Tetragonal AgCuTeO from first principles

The starting structure is a calculated one from the Open Quantum Materials Database.

Method
Structure relaxed by r2SCAN in the program VASP. Relaxed separately: PBEsol (VASP), the machine-learned potential MACE-MPA-0 and SG4 (VASP).

Computing times, on virtual CPUs of a shared Intel Xeon server
Method | k-points | One run
r2SCAN (VASP) | 9×9×4 | not given
r2SCAN (GPAW) | 9×9×4 | 4.4 min on 8 CPUs
PBEsol (VASP) | 9×9×4 | not given
SG4 (VASP) | 9×9×4 | not given
MACE-MPA-0 | n/a | under 1 s on 1 CPU
PBEsol+DMFT (w2dynamics) | 10×10×4 | not given
One run is the wall time to compute the 8-atom cell from scratch, at fixed geometry with those k-points, plus any analysis of its bands, orbitals and charges, which differs between methods. DMFT's k-points and times are for primitive cells, which can have fewer atoms, and one run covers its bands and all the iterations of its loop.

SG4 is a GGA for solids, built on the semiclassical atom's expansion to fourth order. The density of states is a broadened average over interpolated bands, and can be 20% or more from the value at the Fermi level itself.

Structure
Tetragonal, P4/nmm (No. 129, origin choice 1), with a = 3.788 Å, c = 10.779 Å
O 2a (0, 0, 0)
Cu 2c (0, 1/2, 0.0383)
Ag 2c (1/2, 0, 0.4189)
Te 2c (0, 1/2, 0.3117)

Stability
At 0 K, PBEsol finds no imaginary vibration at the zone centre, though MACE-MPA-0 finds a vibration that is very soft or unstable.

Properties
Property | r2SCAN | PBEsol | MACE-MPA-0 | SG4
Formation energy (eV/atom) | −0.268 | −0.212 | −0.287 | n/a
Volume per atom (Å³) | 19.33 | 18.47 | 20.03 | 18.45
Bulk modulus (GPa) | n/a | n/a | 46 | n/a
Density of states at E_F (states/eV per atom) | 0.57 | 0.60 | n/a | 0.59
Highest phonon at Γ (cm⁻¹) | n/a | 580 | 544 | n/a

It has no band gap in r2SCAN, and the states at the Fermi level are mainly Cu d and Te p. In GPAW, r2SCAN gives a formation energy of −0.228 eV/atom. With 13×13×5 k-points in place of 9×9×4, r2SCAN gives a density of states at E_F of 0.62 states/eV per atom. The hybrid HSE12 in the program VASP has no result, as it failed a test of convergence. Dynamical mean-field theory (PBEsol+DMFT in w2dynamics; U = 9.4 eV and J = 0.98 eV on Cu d; a static U of 8 eV on O p and 2 eV on Te p) describes the paramagnet at 600 K. Such results depend on U and J, and some true Mott insulators stay metals. The paramagnet is a metal whose carriers scatter off the localised d electrons of Cu, so no mass enhancement is given. It has unscreened d moments of up to 0.7 μB.